Relaxed structures: CrO2F2

In CrO2F2, one Cr atom in 8 was replaced by V or Nb. All runs used one cell of 40 atoms, in which the atoms and the lattice relaxed.

CrO2F2 (P21/c), relaxed in r2SCAN+rVV10 (doubtful: this method may have relaxed the cell to another structure than the given one):
{"group": "P2_1/c", "cell": {"a": 7.912, "b": 4.228, "c": 8.211, "beta": 90.02}, "sites": [["Cr", "4e", 0.2476, 0.0053, 0.3743], ["F", "4e", 0.125, 0.2407, 0.2533], ["F", "4e", 0.1273, 0.7361, 0.9946], ["O", "4e", 0.3612, 0.218, 0.4833], ["O", "4e", 0.3648, 0.7015, 0.7661]]}

CrO2F2 (P21/c), relaxed in rVV10 (doubtful: this method may have relaxed the cell to another structure than the given one):
{"group": "P2_1/c", "cell": {"a": 7.999, "b": 4.312, "c": 8.336, "beta": 90.01}, "sites": [["Cr", "4e", 0.2494, 0.006, 0.3739], ["F", "4e", 0.1259, 0.2388, 0.2529], ["F", "4e", 0.1293, 0.7342, 0.9944], ["O", "4e", 0.3629, 0.2191, 0.4827], ["O", "4e", 0.3672, 0.6998, 0.7657]]}

V substituting for Cr in CrO2F2 (P21/c), 1 in 8, spin-polarized, relaxed in r2SCAN+rVV10 (doubtful: this method may have relaxed the cell to another structure than the given one):
40
Lattice="-0.025 -8.4527 0.0196 7.9323 -4.2038 0.3051 -0.2721 4.2068 8.179" pbc="T T T"
F 0.859 -3.167 0.041
F 6.923 -9.567 0.331
O 5.089 -7.243 0.341
O 5.072 -3.005 0.334
F 6.929 -5.307 0.356
Cr 5.925 -10.574 1.284
Cr 5.93 -6.341 1.287
O 4.974 -9.689 2.138
O 4.947 -5.47 2.118
F 0.914 -5.273 2.143
F 0.985 -1.004 2.063
O 2.84 -7.585 2.325
F 6.837 -7.328 2.344
O 2.807 -3.398 2.279
F 6.877 -3.127 2.288
Cr 1.845 -4.253 3.15
Cr 1.901 -0.028 3.131
O 2.759 -0.942 4.048
O 2.709 -5.132 4.097
F 0.861 -3.208 4.078
F 0.899 0.966 4.098
F 6.751 -9.418 4.387
F 6.781 -5.218 4.384
O 4.926 -3.301 4.416
O 4.887 -7.52 4.462
Cr 5.798 -4.197 5.339
Cr 5.783 -8.409 5.37
F 0.623 -5.29 6.176
O 4.845 -5.065 6.207
F 0.802 -1.105 6.218
O 4.876 -0.844 6.221
F 6.71 -7.392 6.382
F 6.746 -3.2 6.354
O 2.708 -2.961 6.36
O 2.629 1.262 6.391
Cr 1.742 -2.113 7.232
V 1.526 2.106 7.219
O 2.589 -5.469 8.157
F 0.775 -3.168 8.175
O 2.601 -1.223 8.172

V substituting for Cr in CrO2F2 (P21/c), 1 in 8, spin-polarized, relaxed in rVV10 (doubtful: this method may have relaxed the cell to another structure than the given one):
40
Lattice="-0.0241 -8.6201 0.0132 8.0323 -4.2879 0.309 -0.2731 4.2966 8.2974" pbc="T T T"
F 0.883 -3.21 0.038
F 6.999 -9.756 0.329
O 5.121 -3.056 0.345
O 5.141 -7.392 0.35
F 6.985 -5.408 0.366
Cr 5.989 -10.775 1.299
Cr 5.983 -6.464 1.31
F 1.013 -1.012 2.083
O 5.028 -9.874 2.167
O 4.978 -5.589 2.155
F 0.937 -5.365 2.167
O 2.895 -7.734 2.347
O 2.863 -3.468 2.31
F 6.954 -3.173 2.325
F 6.915 -7.455 2.381
Cr 1.881 -4.334 3.191
Cr 1.943 -0.029 3.168
F 0.884 -3.271 4.13
O 2.814 -0.964 4.093
O 2.75 -5.23 4.158
F 0.927 0.973 4.155
F 6.828 -9.588 4.448
F 6.857 -5.31 4.444
O 4.931 -7.668 4.531
O 4.979 -3.36 4.478
Cr 5.844 -8.571 5.448
Cr 5.859 -4.276 5.414
F 0.641 -5.398 6.278
O 4.89 -5.162 6.289
F 0.827 -1.132 6.301
O 4.928 -0.858 6.32
F 6.82 -3.271 6.449
O 2.669 1.26 6.442
F 6.787 -7.54 6.473
O 2.766 -3.01 6.451
Cr 1.785 -2.146 7.333
V 1.576 2.145 7.315
O 2.651 -5.608 8.24
F 0.806 -3.211 8.293
O 2.652 -1.233 8.283

Nb substituting for Cr in CrO2F2 (P21/c), 1 in 8, spin-polarized, relaxed in r2SCAN+rVV10 (doubtful: this method may have relaxed the cell to another structure than the given one):
40
Lattice="-0.0151 -8.5905 0.107 7.668 -4.2868 0.3364 -0.2864 4.1901 8.3228" pbc="T T T"
F 0.642 -3.371 0.27
O 4.86 -3.135 0.329
F 6.675 -9.797 0.436
O 5.035 -7.409 0.413
F 6.927 -5.517 0.385
Cr 5.689 -10.824 1.378
Cr 5.867 -6.511 1.366
O 4.878 -5.55 2.075
F 0.902 -1.066 2.148
O 4.717 -9.954 2.221
F 0.906 -5.418 2.284
F 6.631 -3.229 2.31
O 2.784 -3.531 2.385
O 2.79 -7.792 2.468
F 6.56 -7.485 2.577
Cr 1.819 -0.066 3.194
Cr 1.825 -4.371 3.273
O 2.643 -0.972 4.148
F 0.802 0.965 4.109
O 2.691 -5.23 4.238
F 0.855 -3.292 4.18
F 6.479 -9.512 4.447
F 6.584 -5.359 4.535
O 4.88 -3.33 4.647
O 4.62 -7.669 4.722
Cr 5.719 -4.282 5.538
Cr 5.605 -8.539 5.552
F 0.375 -5.292 6.217
O 4.735 -5.095 6.414
F 0.746 -1.218 6.407
O 4.781 -0.89 6.357
F 6.491 -7.452 6.533
O 2.637 -3.086 6.542
O 2.339 1.135 6.472
F 6.748 -3.327 6.57
Cr 1.676 -2.239 7.42
Nb 1.106 2.055 7.352
O 2.346 -5.626 8.357
F 0.71 -3.294 8.367
O 2.54 -1.361 8.365

Nb substituting for Cr in CrO2F2 (P21/c), 1 in 8, spin-polarized, relaxed in rVV10 (doubtful: this method may have relaxed the cell to another structure than the given one):
40
Lattice="0.0001 -8.7373 0.0852 7.827 -4.3731 0.3334 -0.2938 4.2845 8.4117" pbc="T T T"
F 0.722 -3.434 0.268
O 4.956 -3.177 0.314
F 6.822 -9.963 0.426
O 5.101 -7.538 0.399
F 7.043 -5.64 0.395
Cr 5.81 -11.005 1.366
Cr 5.935 -6.615 1.366
O 4.932 -5.637 2.083
F 0.957 -1.064 2.14
O 4.821 -10.124 2.221
F 0.961 -5.51 2.307
F 6.742 -3.286 2.334
O 2.867 -3.592 2.394
O 2.891 -7.915 2.465
F 6.675 -7.592 2.58
Cr 1.886 -0.063 3.212
Cr 1.891 -4.438 3.299
F 0.846 0.973 4.14
F 0.897 -3.341 4.2
O 2.714 -0.992 4.178
O 2.765 -5.299 4.294
F 6.596 -9.653 4.477
F 6.687 -5.44 4.553
O 4.976 -3.365 4.703
O 4.703 -7.779 4.758
Cr 5.699 -8.674 5.593
Cr 5.824 -4.353 5.588
F 0.41 -5.399 6.279
F 0.788 -1.246 6.445
O 4.848 -0.893 6.434
O 4.827 -5.18 6.48
O 2.407 1.154 6.503
F 6.627 -7.595 6.583
F 6.892 -3.416 6.629
O 2.713 -3.134 6.594
Nb 1.186 2.093 7.428
Cr 1.737 -2.268 7.479
O 2.441 -5.71 8.412
F 0.755 -3.33 8.444
O 2.609 -1.363 8.43
